Tetragonal RuRh8 from first principles

The starting structure is a calculated one from the Alexandria database (agm003268407).

How was it computed?
r2SCAN: meta-GGA DFT (VASP), gave the structure
PET-OMAD-S: machine-learned potential, relaxed for itself

Computing times, on virtual CPUs of a shared Intel Xeon server
Method | k-points | One run
r2SCAN (VASP) | 9×9×9 | not given
r2SCAN (GPAW) | 9×9×9 | 11 min on 8 CPUs
MS2 (VASP) | 9×9×9 | not given
PET-OMAD-S | n/a | under 1 s on 1 CPU
One run is the wall time to compute the 9-atom cell from scratch, at fixed geometry with those k-points, plus any analysis of its bands, orbitals and charges, which differs between methods.

The density of states is a broadened average over interpolated bands, and can be 20% or more from the value at the Fermi level itself.

Where are the atoms?
{"space_group": "I4/mmm (No. 139)", "abc_angstrom": [8.069, 8.069, 3.799], "angles": [90, 90, 90], "sites": [["Ru", "2a", 0, 0, 0], ["Rh", "8h", 0.3361, 0.3361, 0], ["Rh", "8i", 0, 0.3313, 0]]}

What is known of its stability?
At 0 K, PET-OMAD-S finds no imaginary vibration in a supercell of 72 atoms.

What does the calculation predict?
Property | Method and value
Formation energy (eV/atom) | r2SCAN gives −0.003, PET-OMAD-S gives 0.006
Volume per atom (Å³) | r2SCAN gives 13.74, PET-OMAD-S gives 13.47
Bulk modulus (GPa) | PET-OMAD-S gives 280
Density of states at E_F (states/eV per atom) | r2SCAN gives 1.07

It has no band gap in r2SCAN, and the states at the Fermi level are mainly Rh d.